Relaxed structures: LaGaAl

The outermost plane of Al on both faces of a (100) film of LaGaAl was replaced by Zn, In or Sn. The film has 18 atoms in its cell. They relaxed, at the in-plane lattice that an earlier step gave it.

A (100) film of LaGaAl, about 13 Å thick (on the ordered crystal's own axes), relaxed in PBE (VASP):
18
Lattice="4.3248 0 0 0 7.6431 0 0 0 23.808" pbc="T T F"
La 2.162 2.285 6.46
Ga 2.162 6.086 6.54
Al 0 7.608 6.464
La 0 5.048 8.64
Ga 0 1.754 8.656
Al 2.162 7.631 8.713
Al 0 0.015 10.802
La 2.162 2.586 10.807
Ga 2.162 5.971 10.842
Ga 0 1.672 12.966
La 0 5.057 13.001
Al 2.162 7.628 13.006
Al 0 0.012 15.095
La 2.162 2.595 15.168
Ga 2.162 5.889 15.152
Al 2.162 0.035 17.344
Ga 0 1.558 17.268
La 0 5.359 17.348

A (100) film of LaGaAl, about 13 Å thick (on the ordered crystal's own axes), with Zn for the outermost Al, relaxed in PBE (VASP):
18
Lattice="4.3248 0 0 0 7.6431 0 0 0 23.9167" pbc="T T F"
La 2.162 2.259 6.515
Zn 0 7.638 6.545
Ga 2.162 6.129 6.553
La 0 5.075 8.629
Ga 0 1.734 8.708
Al 2.162 7.636 8.789
Al 0 0.007 10.875
La 2.162 2.604 10.856
Ga 2.162 5.951 10.893
Ga 0 1.692 13.024
Al 2.162 7.636 13.042
La 0 5.039 13.06
Al 0 0.007 15.128
Ga 2.162 5.909 15.208
La 2.162 2.568 15.287
Zn 2.162 0.005 17.372
Ga 0 1.515 17.363
La 0 5.384 17.401

A (100) film of LaGaAl, about 13 Å thick (on the ordered crystal's own axes), with In for the outermost Al, relaxed in PBE (VASP):
18
Lattice="4.3248 0 0 0 7.6431 0 0 0 23.9167" pbc="T T F"
In 0 7.598 6.143
La 2.162 2.419 6.516
Ga 2.162 5.879 6.621
Ga 0 1.731 8.693
La 0 5.039 8.725
Al 2.162 7.619 8.708
Al 0 0.014 10.842
La 2.162 2.569 10.857
Ga 2.162 5.984 10.899
Ga 0 1.659 13.018
La 0 5.074 13.06
Al 2.162 7.629 13.075
Al 0 0.024 15.208
La 2.162 2.604 15.192
Ga 2.162 5.912 15.224
Ga 0 1.764 17.296
La 0 5.224 17.401
In 2.162 0.045 17.773

A (100) film of LaGaAl, about 13 Å thick (on the ordered crystal's own axes), with Sn for the outermost Al, relaxed in PBE (VASP):
18
Lattice="4.3248 0 0 0 7.6431 0 0 0 23.9167" pbc="T T F"
Sn 0 0.016 6.203
La 2.162 2.439 6.545
Ga 2.162 5.959 6.605
Ga 0 1.802 8.706
La 0 5.096 8.698
Al 2.162 0.021 8.76
Al 0 0.024 10.845
La 2.162 2.574 10.858
Ga 2.162 5.979 10.909
Ga 0 1.664 13.008
La 0 5.069 13.059
Al 2.162 7.619 13.072
La 2.162 2.547 15.219
Ga 2.162 5.841 15.21
Al 0 7.622 15.157
Ga 0 1.684 17.312
La 0 5.204 17.372
Sn 2.162 7.627 17.714
